Crystal record: Pt2Ni3In4 (P3m1)

This crystal was built from Pt2Ni3Sn4 (P3m1) by replacing Sn by In.

Method
We optimised the atoms and lattice with plane-wave r2SCAN, keeping the symmetry. For comparison we relaxed it with the hybrid HSE06, PBEsol and the machine-learned potential MACE-MPA-0.

Computing times, on virtual CPUs of a shared AMD EPYC server
Method | k-points | One run
r2SCAN | 10×10×3 | 1.7 min on 1 CPU
PBEsol | 10×10×3 | 68 s on 1 CPU
r2SCAN+rVV10 | 10×10×3 | 64 s on 1 CPU
HSE06 | 10×10×3 | 1.8 min on 8 CPUs
MACE-MPA-0 | n/a | under 1 s on 1 CPU
One run is the wall time to compute the 9-atom cell from scratch, at fixed geometry with those k-points, plus any analysis of its bands, orbitals and charges, which differs between methods.

The properties listed below are for a state with no moment on Ni. HSE06 tends to make a metal's bands too wide and its moments too large, so a GGA is often nearer to measurement. The density of states is a broadened average over interpolated bands, and can be 20% or more from the value at the Fermi level itself.

Structure
Trigonal, P3m1 (No. 156), with a = 4.177 Å, c = 10.430 Å
Ni 1a (0, 0, 0.9976), 1a (0, 0, 0.4982), 1b (1/3, 2/3, 0.6340)
In 1b (1/3, 2/3, 0.3739), 1b (1/3, 2/3, 0.8889), 1c (2/3, 1/3, 0.1156), 1c (2/3, 1/3, 0.5972)
Pt 1a (0, 0, 0.2457), 1a (0, 0, 0.7507)

Properties
Formation energy (eV/atom): r2SCAN gives −0.284, HSE06 gives −0.314, PBEsol gives −0.236, MACE-MPA-0 gives −0.247
Volume per atom (Å³): r2SCAN gives 17.51, HSE06 gives 17.55, PBEsol gives 17.25, MACE-MPA-0 gives 18.25
Bulk modulus (GPa): r2SCAN gives 124, PBEsol gives 128, MACE-MPA-0 gives 99
Density of states at E_F (states/eV per atom): r2SCAN gives 0.46, HSE06 gives 0.37, PBEsol gives 0.48
Shear modulus (GPa): r2SCAN gives 38, PBEsol gives 39, MACE-MPA-0 gives 32
Debye temperature from elasticity (K): r2SCAN gives 242, PBEsol gives 245, MACE-MPA-0 gives 225

It has no band gap in r2SCAN, and the states at the Fermi level are mainly Ni d and In p. It has none in HSE06 either.

Stability
At 0 K, PBEsol finds no imaginary vibration at the zone centre.